Relaxed structures: Na6LiAgS4

Biaxial strain was applied to Na6LiAgS4 in the (010) plane. Positive strain is tensile. Indices refer to the conventional cell of the ordered crystal (C2/m). The atoms and the rest of the lattice relaxed, so that the only stress is the imposed one.

Na6LiAgS4 (C2/m), -2% biaxial strain in the (010) plane, relaxed in PBEsol (VASP):
{"group": "C2/m", "cell": {"a": 13.755, "b": 6.929, "c": 6.253, "beta": 116.07}, "sites": [["Ag", "2b", 0, 0.5, 0], ["Li", "2a", 0, 0, 0], ["Na", "4h", 0, 0.2498, 0.5], ["Na", "8j", 0.2356, 0.2574, 0.2411], ["S", "4i", 0.1285, 0, 0.3899], ["S", "4i", 0.1316, 0.5, 0.86]]}

Na6LiAgS4 (C2/m), -1% biaxial strain in the (010) plane, relaxed in PBEsol (VASP):
{"group": "C2/m", "cell": {"a": 13.895, "b": 6.861, "c": 6.317, "beta": 116.07}, "sites": [["Ag", "2b", 0, 0.5, 0], ["Li", "2a", 0, 0, 0], ["Na", "4h", 0, 0.25, 0.5], ["Na", "8j", 0.2366, 0.2569, 0.2421], ["S", "4i", 0.1281, 0, 0.3883], ["S", "4i", 0.1309, 0.5, 0.862]]}

Na6LiAgS4 (C2/m), +1% biaxial strain in the (010) plane, relaxed in PBEsol (VASP):
{"group": "C2/m", "cell": {"a": 14.176, "b": 6.732, "c": 6.445, "beta": 116.07}, "sites": [["Ag", "2b", 0, 0.5, 0], ["Li", "2a", 0, 0, 0], ["Na", "4h", 0, 0.2501, 0.5], ["Na", "8j", 0.2384, 0.2559, 0.2439], ["S", "4i", 0.1273, 0, 0.3856], ["S", "4i", 0.1293, 0.5, 0.8656]]}

Na6LiAgS4 (C2/m), +2% biaxial strain in the (010) plane, relaxed in PBEsol (VASP):
{"group": "C2/m", "cell": {"a": 14.316, "b": 6.671, "c": 6.509, "beta": 116.07}, "sites": [["Ag", "2b", 0, 0.5, 0], ["Li", "2a", 0, 0, 0], ["Na", "4h", 0, 0.2501, 0.5], ["Na", "8j", 0.239, 0.2555, 0.2447], ["S", "4i", 0.127, 0, 0.3845], ["S", "4i", 0.1286, 0.5, 0.8672]]}

Na6LiAgS4 (C2/m), +2% biaxial strain in the (010) plane, other dimensions held, relaxed in PBEsol (VASP):
{"group": "C2/m", "cell": {"a": 14.316, "b": 6.795, "c": 6.509, "beta": 116.07}, "sites": [["Ag", "2b", 0, 0.5, 0], ["Li", "2a", 0, 0, 0], ["Na", "4h", 0, 0.25, 0.5], ["Na", "8j", 0.2383, 0.2558, 0.2441], ["S", "4i", 0.1274, 0, 0.3851], ["S", "4i", 0.1287, 0.5, 0.8669]]}
